Cubic MoRuNiAl from first principles

This crystal was built from TiRuNiAl (F-43m) by replacing Ti by Mo.

Method
We optimised the atoms and lattice with plane-wave r2SCAN in our DFT code, keeping the symmetry. For comparison we relaxed it with the hybrid HSE06 (our DFT code) and PBEsol (our DFT code).

Computing times, on virtual CPUs of a shared Intel Xeon server
Method | k-points | One run
r2SCAN (our DFT code) | 11×11×11 | 71 s on 1 CPU
r2SCAN (VASP) | 11×11×11 | not given
PBEsol (our DFT code) | 11×11×11 | 57 s on 1 CPU
r2SCAN+SOC (VASP) | 11×11×11 | not given
r2SCAN+rVV10 (VASP) | 11×11×11 | not given
rMS-RPBEl (VASP) | 11×11×11 | not given
HSE06 (our DFT code) | 9×9×9 | 78 s on 6 CPUs
HISS (our DFT code) | 9×9×9 | 63 s on 6 CPUs
RPA@PBEsol (VASP) | n/a | not given
One run is the wall time to compute the 4-atom cell from scratch, at fixed geometry with those k-points, plus any analysis of its bands, orbitals and charges, which differs between methods. The RPA's time for a cell covers about twenty starts of its program, on the primitive cell and several k-meshes, which count as one run.

A machine-learned potential finds that this structure, once disturbed, distorts and gains at least 47 meV per atom. r2SCAN tends to overstate a metal's moments. The Fermi velocity is from interpolated bands, which at times puts it 10 to 20% too low. HSE06 tends to make a metal's bands too wide and its moments too large, so a GGA is often nearer to measurement. The density of states is a broadened average over interpolated bands, and can be 20% or more from the value at the Fermi level itself. The spins were started parallel, and another order may lie lower.

Structure
The crystal is cubic (F-43m). Its primitive cell in fractional coordinates:
a, b, c = 4.244, 4.244, 4.244 Å; α, β, γ = 60°, 60°, 60°
Al 0.5 0.5 0.5
Mo 0 0 0
Ni 0.75 0.75 0.75
Ru 0.25 0.25 0.25

Properties
Property | Method and value
Formation energy (eV/atom) | r2SCAN gives −0.238, PBEsol gives −0.199
Spin moment per atom (μB) | r2SCAN gives 0.34, HSE06 gives 0.75, PBEsol gives 0.25
Volume per atom (Å³) | r2SCAN gives 13.51, PBEsol gives 13.34
Density of states at E_F (states/eV per atom) | r2SCAN gives 0.99, HSE06 gives 0.42, PBEsol gives 1.14
Highest phonon at Γ (cm⁻¹) | r2SCAN gives 312, PBEsol gives 310
Mean Fermi velocity (10⁵ m/s) | r2SCAN gives 2.2, PBEsol gives 2.1

It has no band gap in r2SCAN, and the states at the Fermi level are mainly Ni d and Mo d. It has none in HSE06 or HISS either.

Stability
At 0 K, r2SCAN finds no imaginary vibration at the zone centre, though PBEsol finds it unstable against strain. The RPA's numerical error is about 5 meV per atom in a crystal with a clear gap and 15 in one without (40 in a magnetic metal), or at times three times that, so it doesn't resolve smaller differences. Its formation energies count from magnetic elements whose own energies can be 0.1 to 0.2 eV per atom off. In RPA@PBEsol (VASP), at the r2SCAN geometry and so with some strain energy, this crystal's formation energy from the elements is −0.190 eV/atom.